Relaxed structures: Hf4Zr8Nb4CN15

A second C atom was put on N sites at different distances from the first, in C-doped HfZr2NbN4. All runs used one cell of 32 atoms, in which the atoms and the lattice relaxed.

Hf4Zr8Nb4CN15 (Cm), relaxed in r2SCAN:
{"group": "Cm", "cell": {"a": 12.825, "b": 6.419, "c": 9.068, "beta": 90.19}, "sites": [["C", "2a", 0.3731, 0.5, 0.9989], ["Hf", "4b", 0.251, 0.251, 0.9998], ["Hf", "4b", 0.4999, 0.2506, 0.4995], ["N", "2a", 0.1206, 0.5, 0.5021], ["N", "2a", 0.1215, 0, 0.5017], ["N", "2a", 0.1276, 0, 0.9997], ["N", "2a", 0.1284, 0.5, 0], ["N", "2a", 0.3719, 0, 0.0005], ["N", "2a", 0.3781, 0, 0.4985], ["N", "2a", 0.3782, 0.5, 0.5002], ["N", "4b", 0, 0.2512, 0.7466], ["N", "4b", 0.0004, 0.2514, 0.2534], ["N", "4b", 0.2498, 0.2469, 0.2465], ["N", "4b", 0.25, 0.2486, 0.7524], ["Nb", "2a", 0.1239, 0, 0.253], ["Nb", "2a", 0.1274, 0.5, 0.2542], ["Nb", "2a", 0.3755, 0.5, 0.7578], ["Nb", "2a", 0.3755, 0, 0.7489], ["Zr", "2a", 0.1234, 0, 0.7492], ["Zr", "2a", 0.1265, 0.5, 0.7485], ["Zr", "2a", 0.3742, 0.5, 0.2442], ["Zr", "2a", 0.3754, 0, 0.2505], ["Zr", "4b", 0.2491, 0.2504, 0.4983], ["Zr", "4b", 0.4993, 0.2506, 0.9996]]}

Hf4Zr8Nb4CN15 (Cm), relaxed in PBEsol:
{"group": "Cm", "cell": {"a": 12.741, "b": 6.369, "c": 9.0, "beta": 90.09}, "sites": [["C", "2a", 0.3736, 0.5, 0.998], ["Hf", "4b", 0.2506, 0.2505, 0.9998], ["Hf", "4b", 0.4999, 0.2504, 0.4997], ["N", "2a", 0.1218, 0.5, 0.5], ["N", "2a", 0.1223, 0, 0.4998], ["N", "2a", 0.127, 0, 0.0011], ["N", "2a", 0.1281, 0.5, 0.001], ["N", "2a", 0.3725, 0, 0.9989], ["N", "2a", 0.3776, 0.5, 0.5013], ["N", "2a", 0.3777, 0, 0.4998], ["N", "4b", 0.0014, 0.2509, 0.2527], ["N", "4b", 0.2485, 0.248, 0.2474], ["N", "4b", 0.2512, 0.249, 0.7522], ["N", "4b", 0.4987, 0.2492, 0.7473], ["Nb", "2a", 0.124, 0, 0.2517], ["Nb", "2a", 0.1263, 0.5, 0.2522], ["Nb", "2a", 0.3749, 0.5, 0.756], ["Nb", "2a", 0.3751, 0, 0.7481], ["Zr", "2a", 0.124, 0, 0.7494], ["Zr", "2a", 0.1261, 0.5, 0.749], ["Zr", "2a", 0.3745, 0.5, 0.2459], ["Zr", "2a", 0.3753, 0, 0.2508], ["Zr", "4b", 0.2496, 0.25, 0.4994], ["Zr", "4b", 0.4998, 0.2499, 0.9999]]}

Hf4Zr8Nb4CN15 (Cm), relaxed in r2SCAN+D3(BJ)-ATM:
{"group": "Cm", "cell": {"a": 12.798, "b": 6.406, "c": 9.049, "beta": 90.19}, "sites": [["C", "2a", 0.3731, 0.5, 0.9989], ["Hf", "4b", 0.251, 0.251, 0.9998], ["Hf", "4b", 0.4999, 0.2505, 0.4995], ["N", "2a", 0.1206, 0.5, 0.502], ["N", "2a", 0.1215, 0, 0.5018], ["N", "2a", 0.1276, 0, 0.9998], ["N", "2a", 0.1283, 0.5, 0.0001], ["N", "2a", 0.3719, 0, 0.0005], ["N", "2a", 0.3781, 0, 0.4985], ["N", "2a", 0.3782, 0.5, 0.5003], ["N", "4b", 0.0001, 0.2512, 0.7466], ["N", "4b", 0.0004, 0.2512, 0.2533], ["N", "4b", 0.2498, 0.2469, 0.2465], ["N", "4b", 0.25, 0.2485, 0.7523], ["Nb", "2a", 0.124, 0, 0.2532], ["Nb", "2a", 0.1274, 0.5, 0.2543], ["Nb", "2a", 0.3755, 0.5, 0.7577], ["Nb", "2a", 0.3758, 0, 0.7492], ["Zr", "2a", 0.1233, 0, 0.7492], ["Zr", "2a", 0.1264, 0.5, 0.7485], ["Zr", "2a", 0.3741, 0.5, 0.2444], ["Zr", "2a", 0.3754, 0, 0.2503], ["Zr", "4b", 0.249, 0.2504, 0.4982], ["Zr", "4b", 0.4992, 0.2505, 0.9994]]}

Hf2Zr4Nb2CN7 (C2/m), close pair, relaxed in r2SCAN:
{"group": "C2/m", "cell": {"a": 12.847, "b": 6.426, "c": 9.088, "beta": 90.17}, "sites": [["C", "4i", 0.123, 0, 0.9975], ["Hf", "4f", 0.25, 0.25, 0.5], ["Hf", "4g", 0, 0.2501, 0], ["N", "4i", 0.123, 0.5, 0.0001], ["N", "4i", 0.1284, 0, 0.5008], ["N", "4i", 0.1294, 0.5, 0.4968], ["N", "8j", 0.0003, 0.2507, 0.7524], ["N", "8j", 0.2497, 0.2506, 0.7463], ["Nb", "4i", 0.1232, 0.5, 0.7439], ["Nb", "4i", 0.1258, 0, 0.7582], ["Zr", "4e", 0.25, 0.25, 0], ["Zr", "4h", 0, 0.2527, 0.5], ["Zr", "4i", 0.1234, 0, 0.2443], ["Zr", "4i", 0.1255, 0.5, 0.2522]]}

Hf2Zr4Nb2CN7 (C2/m), close pair, relaxed in PBEsol:
{"group": "C2/m", "cell": {"a": 12.766, "b": 6.375, "c": 9.015, "beta": 90.1}, "sites": [["C", "4i", 0.1232, 0, 0.4971], ["Hf", "4e", 0.25, 0.25, 0], ["Hf", "4h", 0, 0.2505, 0.5], ["N", "4i", 0.1235, 0.5, 0.4988], ["N", "4i", 0.1279, 0.5, 0.9991], ["N", "4i", 0.128, 0, 0.0013], ["N", "8j", 0.0015, 0.2517, 0.2521], ["N", "8j", 0.2486, 0.2503, 0.2472], ["Nb", "4i", 0.1248, 0.5, 0.2456], ["Nb", "4i", 0.1249, 0, 0.256], ["Zr", "4f", 0.25, 0.25, 0.5], ["Zr", "4g", 0, 0.2507, 0], ["Zr", "4i", 0.1236, 0, 0.746], ["Zr", "4i", 0.1258, 0.5, 0.7519]]}

Hf2Zr4Nb2CN7 (C2/m), close pair, relaxed in r2SCAN+D3(BJ)-ATM:
{"group": "C2/m", "cell": {"a": 12.821, "b": 6.412, "c": 9.068, "beta": 90.16}, "sites": [["C", "4i", 0.123, 0, 0.9975], ["Hf", "4f", 0.25, 0.25, 0.5], ["Hf", "4g", 0, 0.2502, 0], ["N", "4i", 0.123, 0.5, 0.0001], ["N", "4i", 0.1283, 0, 0.5008], ["N", "4i", 0.1293, 0.5, 0.4968], ["N", "8j", 0.0003, 0.2509, 0.7524], ["N", "8j", 0.2497, 0.2508, 0.7464], ["Nb", "4i", 0.1233, 0.5, 0.744], ["Nb", "4i", 0.1258, 0, 0.7581], ["Zr", "4e", 0.25, 0.25, 0], ["Zr", "4h", 0, 0.2527, 0.5], ["Zr", "4i", 0.1233, 0, 0.2444], ["Zr", "4i", 0.1257, 0.5, 0.2521]]}

Hf2Zr4Nb2CN7 (C2/m), middle pair, relaxed in r2SCAN:
{"group": "C2/m", "cell": {"a": 12.848, "b": 6.429, "c": 9.076, "beta": 90.18}, "sites": [["C", "4i", 0.0019, 0, 0.2514], ["Hf", "8j", 0.1237, 0.2479, 0.2495], ["N", "4i", 0.003, 0.5, 0.2497], ["N", "4i", 0.2467, 0.5, 0.2511], ["N", "4i", 0.2472, 0, 0.2507], ["N", "8j", 0.1259, 0.2575, 0.4974], ["N", "8j", 0.1265, 0.2567, 0.0031], ["Nb", "2c", 0, 0, 0.5], ["Nb", "2d", 0, 0.5, 0.5], ["Nb", "4i", 0.2441, 0, 0.9974], ["Zr", "2a", 0, 0, 0], ["Zr", "2b", 0, 0.5, 0], ["Zr", "4i", 0.2444, 0, 0.5016], ["Zr", "8j", 0.1243, 0.2481, 0.751]]}

Hf2Zr4Nb2CN7 (C2/m), middle pair, relaxed in PBEsol:
{"group": "C2/m", "cell": {"a": 12.767, "b": 6.377, "c": 9.009, "beta": 90.1}, "sites": [["C", "4i", 0.0014, 0, 0.2522], ["Hf", "8j", 0.1241, 0.2487, 0.2498], ["N", "4i", 0.0025, 0.5, 0.2507], ["N", "4i", 0.2473, 0, 0.2496], ["N", "4i", 0.2476, 0.5, 0.2496], ["N", "8j", 0.1245, 0.2552, 0.4978], ["N", "8j", 0.1271, 0.2545, 0.0025], ["Nb", "2c", 0, 0, 0.5], ["Nb", "2d", 0, 0.5, 0.5], ["Nb", "4i", 0.2462, 0, 0.9988], ["Zr", "2a", 0, 0, 0], ["Zr", "2b", 0, 0.5, 0], ["Zr", "4i", 0.2462, 0, 0.5009], ["Zr", "8j", 0.1247, 0.2492, 0.7505]]}

Hf2Zr4Nb2CN7 (C2/m), middle pair, relaxed in r2SCAN+D3(BJ)-ATM:
{"group": "C2/m", "cell": {"a": 12.819, "b": 6.416, "c": 9.058, "beta": 90.17}, "sites": [["C", "4i", 0.0019, 0, 0.2514], ["Hf", "8j", 0.1237, 0.2479, 0.2495], ["N", "4i", 0.003, 0.5, 0.2498], ["N", "4i", 0.2467, 0.5, 0.251], ["N", "4i", 0.2473, 0, 0.2506], ["N", "8j", 0.1259, 0.2577, 0.4974], ["N", "8j", 0.1266, 0.2569, 0.003], ["Nb", "2c", 0, 0, 0.5], ["Nb", "2d", 0, 0.5, 0.5], ["Nb", "4i", 0.2439, 0, 0.9975], ["Zr", "2a", 0, 0, 0], ["Zr", "2b", 0, 0.5, 0], ["Zr", "4i", 0.2443, 0, 0.5015], ["Zr", "8j", 0.1243, 0.2482, 0.751]]}

Hf2Zr4Nb2CN7 (Cm), far pair, relaxed in r2SCAN:
{"group": "Cm", "cell": {"a": 12.852, "b": 6.42, "c": 9.092, "beta": 90.19}, "sites": [["C", "2a", 0.123, 0, 0.4992], ["C", "2a", 0.3727, 0.5, 0.9993], ["Hf", "4b", 0.0006, 0.2482, 0.4994], ["Hf", "4b", 0.251, 0.2508, 0.9995], ["N", "2a", 0.1208, 0.5, 0.5009], ["N", "2a", 0.1276, 0, 0.0008], ["N", "2a", 0.1282, 0.5, 0.9993], ["N", "2a", 0.3724, 0, 0.0007], ["N", "2a", 0.3773, 0, 0.4992], ["N", "2a", 0.378, 0.5, 0.5008], ["N", "4b", 0.0003, 0.2539, 0.2528], ["N", "4b", 0.2495, 0.2489, 0.2467], ["N", "4b", 0.2505, 0.2487, 0.7527], ["N", "4b", 0.4996, 0.2453, 0.7469], ["Nb", "2a", 0.124, 0, 0.2594], ["Nb", "2a", 0.1279, 0.5, 0.2519], ["Nb", "2a", 0.3739, 0, 0.7505], ["Nb", "2a", 0.3767, 0.5, 0.76], ["Zr", "2a", 0.1224, 0, 0.7439], ["Zr", "2a", 0.1279, 0.5, 0.7493], ["Zr", "2a", 0.3726, 0, 0.2503], ["Zr", "2a", 0.3762, 0.5, 0.2434], ["Zr", "4b", 0.2486, 0.25, 0.4986], ["Zr", "4b", 0.4991, 0.2514, 0.9988]]}

Hf2Zr4Nb2CN7 (Cm), far pair, relaxed in PBEsol:
{"group": "Cm", "cell": {"a": 12.766, "b": 6.373, "c": 9.02, "beta": 90.11}, "sites": [["C", "2a", 0.1235, 0, 0.4982], ["C", "2a", 0.3732, 0.5, 0.9983], ["Hf", "4b", 0.0004, 0.2489, 0.4997], ["Hf", "4b", 0.2507, 0.2504, 0.9997], ["N", "2a", 0.1216, 0.5, 0.4995], ["N", "2a", 0.1269, 0, 0.0015], ["N", "2a", 0.128, 0.5, 0.0005], ["N", "2a", 0.3728, 0, 0.9993], ["N", "2a", 0.3767, 0, 0.5005], ["N", "2a", 0.3778, 0.5, 0.5016], ["N", "4b", 0.0013, 0.2527, 0.2523], ["N", "4b", 0.2485, 0.2487, 0.2474], ["N", "4b", 0.2514, 0.2494, 0.7522], ["N", "4b", 0.4985, 0.2468, 0.7475], ["Nb", "2a", 0.1238, 0, 0.2573], ["Nb", "2a", 0.127, 0.5, 0.2506], ["Nb", "2a", 0.374, 0, 0.7497], ["Nb", "2a", 0.3762, 0.5, 0.7578], ["Zr", "2a", 0.1233, 0, 0.7453], ["Zr", "2a", 0.1269, 0.5, 0.7498], ["Zr", "2a", 0.3736, 0, 0.2504], ["Zr", "2a", 0.3758, 0.5, 0.2449], ["Zr", "4b", 0.2492, 0.2504, 0.4992], ["Zr", "4b", 0.4995, 0.2504, 0.9993]]}

Hf2Zr4Nb2CN7 (Cm), far pair, relaxed in r2SCAN+D3(BJ)-ATM:
{"group": "Cm", "cell": {"a": 12.824, "b": 6.407, "c": 9.073, "beta": 90.19}, "sites": [["C", "2a", 0.123, 0, 0.4992], ["C", "2a", 0.3727, 0.5, 0.9993], ["Hf", "4b", 0.0006, 0.2482, 0.4995], ["Hf", "4b", 0.251, 0.2508, 0.9995], ["N", "2a", 0.1208, 0.5, 0.5008], ["N", "2a", 0.1276, 0, 0.0009], ["N", "2a", 0.1282, 0.5, 0.9993], ["N", "2a", 0.3725, 0, 0.0007], ["N", "2a", 0.3773, 0, 0.4992], ["N", "2a", 0.3779, 0.5, 0.5008], ["N", "4b", 0.0003, 0.2546, 0.2527], ["N", "4b", 0.2495, 0.2498, 0.2468], ["N", "4b", 0.2505, 0.248, 0.7527], ["N", "4b", 0.4995, 0.2446, 0.747], ["Nb", "2a", 0.124, 0, 0.2591], ["Nb", "2a", 0.1277, 0.5, 0.2517], ["Nb", "2a", 0.3739, 0, 0.7504], ["Nb", "2a", 0.3766, 0.5, 0.7597], ["Zr", "2a", 0.122, 0, 0.7441], ["Zr", "2a", 0.1284, 0.5, 0.7493], ["Zr", "2a", 0.3721, 0, 0.2504], ["Zr", "2a", 0.3767, 0.5, 0.2436], ["Zr", "4b", 0.2486, 0.25, 0.4988], ["Zr", "4b", 0.4991, 0.2513, 0.9988]]}
